Crystal record: Ga4Al2PSb5 (R3)

This crystal was built from Ga4Al2PAs5 (R3; itself made from GaAs by substitution) by replacing As by Sb.

HSE06: hybrid DFT (VASP), gave the structure
r2SCAN: meta-GGA DFT (VASP), relaxed for itself
PET-OMat-S: machine-learned potential, relaxed for itself

Computing times, on virtual CPUs of a shared Intel Xeon server
Method | k-points | One run
HSE06 (VASP) | 3×3×3 | not given
r2SCAN (VASP) | 5×5×5 | not given
TASK (VASP) | 5×5×5 | not given
MS2 (GPAW) | 5×5×5 | 7.2 min on 8 CPUs
HSE12s (VASP) | 3×3×3 | not given
PET-OMat-S | n/a | under 1 s on 1 CPU
One run is the wall time to compute the 12-atom cell from scratch, at fixed geometry with those k-points, plus any analysis of its bands, orbitals and charges, which differs between methods. Semilocal runs correct the energies, forces and stresses of HSE06 (VASP) for a coarse k-mesh, and a single run's time leaves them out.

Spin-orbit coupling is left out of the properties listed below, though the crystal holds Sb. The formation energy's elemental references include orthorhombic P. The HSE06 k-mesh is coarse, which can put its gap about 0.05 eV off.

Property | HSE06 | r2SCAN | PET-OMat-S
Band gap (eV) | 0.64 | 0.31 | n/a
Formation energy (eV/atom) | −0.262 | −0.243 | −0.159
Volume per atom (Å³) | 27.41 | 27.47 | 28.45
Bulk modulus (GPa) | n/a | n/a | 48
Harmonic-mean electron mass (m_e) | n/a | 0.053 | n/a
Harmonic-mean hole mass (m_e) | n/a | 0.13 | n/a

In HSE06 the valence edge is mainly Sb p; the conduction edge is mainly Ga s and Sb s. Local-orbital PBEsol+D3(BJ) in the program GPAW disagrees on the band gap, giving 0.00 eV. WC in the program GPAW disagrees on the band gap, giving 0.00 eV.

At 0 K, PET-OMat-S finds no imaginary vibration at the zone centre.

data_Ga4Al2PSb5
_symmetry_space_group_name_H-M 'R3'
_symmetry_Int_Tables_number 146
_cell_length_a 7.363
_cell_length_b 7.363
_cell_length_c 21.018
_cell_angle_alpha 90
_cell_angle_beta 90
_cell_angle_gamma 120
loop_
_atom_site_label
_atom_site_fract_x
_atom_site_fract_y
_atom_site_fract_z
Al1 0 0 0.1617
Al2 0 0 0.8373
P1 0 0 0.6245
Ga1 0.3269 0.355 0.3309
Ga2 0 0 0.5081
Sb1 0.0006 0.6594 0.1243
Sb2 0 0 0.2882
Sb3 0 0 0.9626